Relaxed structures: CaLaZnIn

Films of CaLaZnIn with (110) faces were cut to different thicknesses. Each has the bulk's composition, and bare surfaces. The in-plane lattice was held at the bulk's, and all atoms relaxed.

The (110) surface of CaLaZnIn (F-43m), 5.3 Å film, relaxed in r2SCAN:
8
Lattice="7.6458 0 0 0 5.4064 0 0 0 15.6664" pbc="T T F"
Ca 3.785 2.703 6.128
In 1.596 0 6.385
Zn 6.092 0 6.736
La 7.642 2.703 6.955
La 3.819 0 8.711
Zn 2.269 2.703 8.93
In 5.419 2.703 9.281
Ca 7.608 0 9.538

The (110) surface of CaLaZnIn (F-43m), 5.3 Å film, relaxed in PBEsol:
8
Lattice="7.5416 0 0 0 5.3327 0 0 0 15.6664" pbc="T T F"
Ca 3.749 2.666 6.156
In 1.583 0 6.405
Zn 5.996 0 6.76
La 7.526 2.666 6.944
La 3.755 0 8.722
Zn 2.225 2.666 8.907
In 5.354 2.666 9.262
Ca 7.52 0 9.511

The (110) surface of CaLaZnIn (F-43m), 8.0 Å film, relaxed in r2SCAN:
12
Lattice="7.6458 0 0 0 5.4064 0 0 0 18.3327" pbc="T T F"
In 1.839 0 6.373
Ca 3.791 2.703 6.392
La 0.031 2.703 6.619
Zn 5.833 0 6.724
Ca 0.056 0 9.166
La 3.765 0 9.166
Zn 1.947 2.703 9.166
In 5.652 2.703 9.166
Zn 5.833 0 11.609
La 0.031 2.703 11.714
Ca 3.791 2.703 11.94
In 1.839 0 11.96

The (110) surface of CaLaZnIn (F-43m), 8.0 Å film, relaxed in PBEsol:
12
Lattice="7.5416 0 0 0 5.3327 0 0 0 18.3327" pbc="T T F"
In 1.818 0 6.422
Ca 3.752 2.666 6.422
La 0.022 2.666 6.648
Zn 5.747 0 6.763
Ca 0.054 0 9.166
La 3.712 0 9.166
Zn 1.919 2.666 9.166
In 5.575 2.666 9.166
Zn 5.747 0 11.57
La 0.022 2.666 11.685
In 1.818 0 11.911
Ca 3.752 2.666 11.91

The (110) surface of CaLaZnIn (F-43m), 10.7 Å film, relaxed in r2SCAN:
16
Lattice="7.6458 0 0 0 5.4064 0 0 0 20.9991" pbc="T T F"
Ca 3.781 2.703 6.349
In 1.824 0 6.415
La 0.027 2.703 6.504
Zn 5.871 0 6.735
Zn 1.898 2.703 9.04
In 5.718 2.703 9.057
La 3.796 0 9.195
Ca 0.022 0 9.253
Ca 3.845 2.703 11.746
La 7.619 2.703 11.804
In 1.895 0 11.942
Zn 5.721 0 11.959
Zn 2.048 2.703 14.265
La 3.85 0 14.495
Ca 7.604 0 14.65
In 5.647 2.703 14.584

The (110) surface of CaLaZnIn (F-43m), 10.7 Å film, relaxed in PBEsol:
16
Lattice="7.5416 0 0 0 5.3327 0 0 0 20.9991" pbc="T T F"
Ca 3.741 2.666 6.393
In 1.791 0 6.493
La 0.015 2.666 6.541
Zn 5.799 0 6.795
Zn 1.866 2.666 9.052
In 5.646 2.666 9.074
La 3.747 0 9.208
Ca 0.02 0 9.281
Ca 3.791 2.666 11.718
La 7.518 2.666 11.791
In 1.875 0 11.925
Zn 5.637 0 11.947
Zn 2.028 2.666 14.204
La 3.786 0 14.458
In 5.562 2.666 14.507
Ca 7.512 0 14.606
